Li4Ag2V3F18 (C2/m)

The starting structure is that of Li2VF6 (C2/m), with the Li on one of its sites replaced by Ag.

VASP relaxed the atoms and the lattice in PBE+U, with PBE PAW potentials (Li_sv, F, V_pv, Ag), a 520 eV cutoff, Gaussian smearing of 0.05 eV, U = 3.25 eV on V d and 3×3×5 k-points along the computed cell's own vectors. r2SCAN was run once at that geometry, with no U, from the same starting spins. The spins are collinear and spin–orbit coupling is left out, so no moment has an orbital part. An atom's moment is the part within a sphere round it, so the atoms' moments needn't add up to the cell's. In a test, such moments on V to Ni lay typically 0.2 to 0.4 μB from measured ordered moments. In a test, a search of spin orders like the one below ended with antiparallel spins for three in four known antiferromagnets, and with parallel ones for seven in eight ferromagnets.

Computing times, on virtual CPUs of a shared server
Method | k-points | Work | Runs | Total CPU time
PBE+U (VASP) | 3×3×5 | 1 cell of 27 atoms, relaxed | 4 | 5.3 h
r2SCAN (VASP) | 3×3×5 | 1 cell of 27 atoms, fixed geometry | 1 | 3.2 h
A total includes any relaxation, mostly from another method's geometry, and further runs for band edges, spin states, other properties or references, whose cells and meshes can differ.

The atoms moved far, or the cell changed much in shape, as it relaxed. So its bonds may not be those of the starting structure. The PBE+U formation energy is against the pure elements, each relaxed by the same method but with no U on V. It includes the fitted corrections of Wang et al. (2021) that the Materials Project uses: −0.462 eV for each F and −1.700 eV for each V. In a test on known compounds, such values lay typically 0.05 eV per atom from measured enthalpies, and over 0.18 in one case of ten. It doesn't show whether the crystal is stable against other compounds.

Property | Method and value
Net spin moment of the 27-atom cell | PBE+U gives 3.00 μB, r2SCAN gives 2.99 μB
Formation energy | PBE+U gives −2.849 eV/atom
Volume | PBE+U gives 14.39 Å³ per atom

In PBE+U the state given has parallel spins, and a gap at the computed k-points. Its spins started with sizes of 3 μB on V. The crystal was first relaxed from a start with parallel spins, and two other patterns of signs were then tried at that geometry. The first state is the one given. The nearest other had antiparallel spins that don't cancel, with a net moment of 1.00 μB for this cell, and lay within 1 meV per atom of V of it, above or below. So small a difference leaves the true order open. The relaxation kept the symmetry of the atoms and their starting spins. Any distortions of under 0.02 Å were then averaged out.

The crystal is monoclinic (C2/m). Its 27-atom cell in JSON:
{"lattice_angstrom": [[8.2988, -4.7881, 0.8106], [8.2988, 4.7881, 0.8106], [0.4504, 0.0, 4.9344]], "species": ["Li", "Li", "Li", "Li", "F", "F", "F", "F", "F", "F", "F", "F", "F", "F", "F", "F", "F", "F", "F", "F", "F", "F", "V", "V", "V", "Ag", "Ag"], "fractional": [[0.6, 0.0546, 0.0579], [0.4, 0.9454, 0.9421], [0.9454, 0.4, 0.9421], [0.0546, 0.6, 0.0579], [0.7816, 0.0733, 0.911], [0.4232, 0.1324, 0.8211], [0.5075, 0.2256, 0.3007], [0.0581, 0.0581, 0.6588], [0.2288, 0.2288, 0.4269], [0.4154, 0.4154, 0.7045], [0.9267, 0.2184, 0.089], [0.2256, 0.5075, 0.3007], [0.1324, 0.4232, 0.8211], [0.8676, 0.5768, 0.1789], [0.7744, 0.4925, 0.6993], [0.0733, 0.7816, 0.911], [0.5846, 0.5846, 0.2955], [0.9419, 0.9419, 0.3412], [0.7712, 0.7712, 0.5731], [0.4925, 0.7744, 0.6993], [0.5768, 0.8676, 0.1789], [0.2184, 0.9267, 0.089], [0.3207, 0.3207, 0.56], [0.0, 0.0, 0.0], [0.6793, 0.6793, 0.44], [0.6442, 0.3558, 0.0], [0.3558, 0.6442, 0.0]]}

Spin moments in μB, in the same order of atoms:
PBE+U: 0.00 0.00 0.00 0.00 0.00 0.01 0.01 −0.04 −0.04 −0.02 0.00 0.01 0.01 0.01 0.01 0.00 −0.02 −0.04 −0.04 0.01 0.01 0.00 1.00 1.01 1.00 0.00 0.00
r2SCAN: 0.00 0.00 0.00 0.00 0.01 0.01 0.01 −0.04 −0.04 −0.03 0.01 0.01 0.01 0.01 0.01 0.01 −0.03 −0.04 −0.04 0.01 0.01 0.01 0.99 0.99 0.99 0.00 0.00